Relaxed structures: Sb2Se2Te

In a sheet of Sb2Se2Te, every Sb atom was replaced by Ga or Y. Each began in the structure of Sb2Se2Te, and the atoms and the in-plane lattice relaxed within its symmetry.

A sheet of Ga2Se2Te, unstable to distortion according to a learned potential, relaxed in LDA (Quantum ESPRESSO):
5
Lattice="-1.8397 3.1864 0 -1.8397 -3.1864 0 0 0 19.5685" pbc="T T F"
Se -1.84 1.062 6.667
Ga -1.84 -1.062 7.886
Se 0 0 9.717
Ga -1.84 1.062 11.258
Te -1.84 -1.062 12.987

A sheet of Y2Se2Te, relaxed in LDA (Quantum ESPRESSO):
5
Lattice="-2.0508 3.552 0 -2.0508 -3.552 0 0 0 20.2326" pbc="T T F"
Se -2.051 1.184 6.836
Y -2.051 -1.184 8.162
Se 0 0 9.969
Y -2.051 1.184 11.74
Te -2.051 -1.184 13.425

A sheet of Ga2Se2Te, held on the lattice of Sb2Se2Te, relaxed in LDA (Quantum ESPRESSO):
5
Lattice="-2.0236 3.505 0 -2.0236 -3.505 0 0 0 19.9442" pbc="T T F"
Se -2.024 1.168 7.091
Ga -2.024 -1.168 8.165
Se 0 0 9.827
Ga -2.024 1.168 11.514
Te -2.024 -1.168 12.859
